Relaxed structures: CoNiGeSi

Biaxial strain was applied to CoNiGeSi in the (001) plane. Positive strain is tensile. Indices refer to the conventional cell of the ordered crystal (P21). The atoms and the rest of the lattice relaxed, so that the only stress is the imposed one.

CoNiGeSi (P21), -2% biaxial strain in the (001) plane, relaxed in PBEsol (VASP):
{"group": "P2_1", "cell": {"a": 4.415, "b": 4.435, "c": 4.628, "beta": 90.64}, "sites": [["Co", "2a", 0.3618, 0.6478, 0.6202], ["Ge", "2a", 0.1572, 0.1554, 0.5905], ["Ni", "2a", 0.1448, 0.3549, 0.095], ["Si", "2a", 0.3493, 0.8419, 0.0918]]}

CoNiGeSi (P21), -1% biaxial strain in the (001) plane, relaxed in PBEsol (VASP):
{"group": "P2_1", "cell": {"a": 4.46, "b": 4.48, "c": 4.57, "beta": 90.75}, "sites": [["Co", "2a", 0.3603, 0.6466, 0.6184], ["Ge", "2a", 0.1587, 0.1548, 0.5908], ["Ni", "2a", 0.1458, 0.3568, 0.0959], ["Si", "2a", 0.3489, 0.8418, 0.0925]]}

CoNiGeSi (P21), +1% biaxial strain in the (001) plane, relaxed in PBEsol (VASP):
{"group": "P2_1", "cell": {"a": 4.473, "b": 4.571, "c": 4.55, "beta": 90.83}, "sites": [["Co", "2a", 0.3832, 0.3557, 0.6408], ["Ge", "2a", 0.4084, 0.8456, 0.8391], ["Ni", "2a", 0.0982, 0.1391, 0.1463], ["Si", "2a", 0.0939, 0.6596, 0.3486]]}

CoNiGeSi (P21), +2% biaxial strain in the (001) plane, relaxed in PBEsol (VASP):
{"group": "P2_1", "cell": {"a": 4.433, "b": 4.616, "c": 4.595, "beta": 90.85}, "sites": [["Co", "2a", 0.3833, 0.357, 0.6403], ["Ge", "2a", 0.4082, 0.8455, 0.8384], ["Ni", "2a", 0.0991, 0.1367, 0.1458], ["Si", "2a", 0.0946, 0.6608, 0.349]]}

CoNiGeSi (P21), +2% biaxial strain in the (001) plane, other dimensions held, relaxed in PBEsol (VASP):
{"group": "P2_1", "cell": {"a": 4.518, "b": 4.616, "c": 4.595, "beta": 90.81}, "sites": [["Co", "2a", 0.3801, 0.3579, 0.6374], ["Ge", "2a", 0.4091, 0.8446, 0.8387], ["Ni", "2a", 0.0994, 0.1366, 0.144], ["Si", "2a", 0.0929, 0.6609, 0.3486]]}
